Relaxed structures: VCoPt14

One point defect at a time was put into VCoPt14: Pt vacancy (site 2 of 5); Pt vacancy (site 4 of 5); B interstitial. The perfect cell has 32 atoms. Its lattice was held, and the atoms relaxed.

A neutral Pt vacancy (site 2 of 5) in VCoPt14 (P4/mmm), 32-atom cell, spin-polarized, relaxed in r2SCAN:
{"group": "I4/mmm", "cell": {"a": 7.774, "c": 15.829}, "sites": [["Co", "4e", 0, 0, 0.2508], ["Pt", "2a", 0, 0, 0], ["Pt", "4c", 0, 0.5, 0], ["Pt", "8f", 0.25, 0.25, 0.25], ["Pt", "8h", 0.2496, 0.2496, 0.5], ["Pt", "16n", 0, 0.2457, 0.3738], ["Pt", "16n", 0, 0.2535, 0.1295], ["V", "4d", 0, 0.5, 0.25]]}

A neutral Pt vacancy (site 2 of 5) in VCoPt14 (P4/mmm), 32-atom cell, spin-polarized, relaxed in PBEsol:
{"group": "I4/mmm", "cell": {"a": 7.743, "c": 15.623}, "sites": [["Co", "4e", 0, 0, 0.2507], ["Pt", "2a", 0, 0, 0], ["Pt", "4c", 0, 0.5, 0], ["Pt", "8f", 0.25, 0.25, 0.25], ["Pt", "8h", 0.2489, 0.2489, 0.5], ["Pt", "16n", 0, 0.2458, 0.3731], ["Pt", "16n", 0, 0.2532, 0.1299], ["V", "4d", 0, 0.5, 0.25]]}

A neutral Pt vacancy (site 4 of 5) in VCoPt14 (P4/mmm), 32-atom cell, spin-polarized, relaxed in r2SCAN:
{"group": "Fmmm", "cell": {"a": 10.994, "b": 10.994, "c": 15.829}, "sites": [["Co", "8h", 0, 0.2454, 0], ["Pt", "4b", 0, 0, 0.5], ["Pt", "8c", 0, 0.25, 0.25], ["Pt", "8d", 0.25, 0, 0.25], ["Pt", "8e", 0.25, 0.25, 0], ["Pt", "8f", 0.25, 0.25, 0.25], ["Pt", "8i", 0, 0, 0.2481], ["Pt", "32p", 0.1218, 0.1209, 0.1152], ["Pt", "32p", 0.1265, 0.1258, 0.3794], ["V", "8g", 0.245, 0, 0]]}

A neutral Pt vacancy (site 4 of 5) in VCoPt14 (P4/mmm), 32-atom cell, spin-polarized, relaxed in PBEsol:
{"group": "Fmmm", "cell": {"a": 10.95, "b": 10.95, "c": 15.623}, "sites": [["Co", "8h", 0, 0.249, 0], ["Pt", "4b", 0, 0, 0.5], ["Pt", "8c", 0, 0.25, 0.25], ["Pt", "8d", 0.25, 0, 0.25], ["Pt", "8e", 0.25, 0.25, 0], ["Pt", "8f", 0.25, 0.25, 0.25], ["Pt", "8i", 0, 0, 0.2479], ["Pt", "32p", 0.1214, 0.1212, 0.1149], ["Pt", "32p", 0.1264, 0.1258, 0.3792], ["V", "8g", 0.2457, 0, 0]]}

A neutral B interstitial in VCoPt14 (P4/mmm), 32-atom cell, spin-polarized, relaxed in r2SCAN:
{"group": "I4mm", "cell": {"a": 7.774, "c": 15.829}, "sites": [["B", "2a", 0, 0, 0.1247], ["Co", "2a", 0, 0, 0.4989], ["Co", "2a", 0, 0, 0.9936], ["Pt", "2a", 0, 0, 0.2549], ["Pt", "2a", 0, 0, 0.7504], ["Pt", "4b", 0, 0.5, 0.251], ["Pt", "8c", 0.2471, 0.2471, 0.7516], ["Pt", "8c", 0.249, 0.249, 0.4993], ["Pt", "8d", 0, 0.2464, 0.6198], ["Pt", "8d", 0, 0.2514, 0.8799], ["Pt", "8d", 0, 0.2519, 0.3798], ["Pt", "8d", 0, 0.2647, 0.1214], ["V", "4b", 0, 0.5, 0.4966]]}

A neutral B interstitial in VCoPt14 (P4/mmm), 32-atom cell, spin-polarized, relaxed in PBEsol:
{"group": "I4mm", "cell": {"a": 7.743, "c": 15.623}, "sites": [["B", "2a", 0, 0, 0.1208], ["Co", "2a", 0, 0, 0.4989], ["Co", "2a", 0, 0, 0.9925], ["Pt", "2a", 0, 0, 0.2537], ["Pt", "2a", 0, 0, 0.7507], ["Pt", "4b", 0, 0.5, 0.252], ["Pt", "8c", 0.2475, 0.2475, 0.7514], ["Pt", "8c", 0.2491, 0.2491, 0.4995], ["Pt", "8d", 0, 0.2462, 0.6198], ["Pt", "8d", 0, 0.2512, 0.3802], ["Pt", "8d", 0, 0.2514, 0.8803], ["Pt", "8d", 0, 0.2655, 0.1214], ["V", "4b", 0, 0.5, 0.4968]]}
